Relaxed structures: Al3PAs2

The P and As atoms of Al3PAs2 were arranged in different patterns on the sites that they share. All patterns used one cell of 12 atoms with 6 of these sites, and the atoms and the lattice relaxed.

Al3PAs2 (Cc), relaxed in PBE (VASP):
{"group": "Cc", "cell": {"a": 6.924, "b": 11.996, "c": 6.923, "beta": 109.44}, "sites": [["Al", "4a", 0.0731, 0.0834, 0.4936], ["Al", "4a", 0.0845, 0.2551, 0.9941], ["Al", "4a", 0.0874, 0.4212, 0.5037], ["As", "4a", 0.2064, 0.2516, 0.3724], ["As", "4a", 0.2071, 0.0839, 0.8723], ["P", "4a", 0.2066, 0.4182, 0.8719]]}
